Computed properties of MgSc6HfO12 (C2)

The starting structure is that of YAl3O6 (C2/c), with Y replaced by equal parts of Mg and Hf and Al replaced by Sc in one ordered arrangement.

Method
PBE: plane-wave DFT (VASP), gave the structure
HSEsol: hybrid DFT (VASP), at the PBE geometry
SevenNet-l3i5: machine-learned potential, relaxed for itself

Computing times, on virtual CPUs of a shared server
Method | k-points | One run
PBE (VASP) | 3×3×4 | 7.4 min on 2 CPUs
r2SCAN (VASP) | 3×3×4 | 14 min on 4 CPUs
HSEsol (VASP) | 2×2×2 | 14 min on 8 CPUs
SevenNet-l3i5 | n/a | 1.2 s on 1 CPU
One run is the wall time to compute the 20-atom cell from scratch, at fixed geometry with those k-points, plus any analysis of its bands, orbitals and charges, which differs between methods.

Structure
data_MgSc6HfO12
_symmetry_space_group_name_H-M 'C2'
_symmetry_Int_Tables_number 5
_cell_length_a 11.712
_cell_length_b 9.16
_cell_length_c 5.802
_cell_angle_alpha 90
_cell_angle_beta 114.22
_cell_angle_gamma 90
loop_
_atom_site_label
_atom_site_fract_x
_atom_site_fract_y
_atom_site_fract_z
O1 0.1377 0.5782 0.0807
O2 0.0997 0.7612 0.3976
O3 0.3985 0.4025 0.0879
O4 0.1424 0.4256 0.5772
O5 0.3825 0.733 0.0637
O6 0.0985 0.0896 0.4103
Mg1 0 0.2616 0.5
Sc1 0.2944 0.9103 0.056
Sc2 0 0.9145 0.5
Sc3 0.2875 0.0913 0.5405
Sc4 0 0.1025 0
Hf1 0 0.7381 0

Hf has 6 O at 2.08 to 2.13 Å; Mg has 6 O at 2.14 to 2.35 Å.

Stability
At 0 K, SevenNet-l3i5 finds it unstable against strain.

Properties
Method | Band gap (eV) | Formation energy (eV/atom) | Volume per atom (Å³) | Harmonic-mean electron mass (m_e)
PBE | 3.89 | −3.298 | 14.19 | 0.783
HSEsol | 5.28 | n/a | n/a | n/a
SevenNet-l3i5 | n/a | −3.282 | 14.25 | n/a

In PBE the gap is indirect; the valence edge is mainly O p.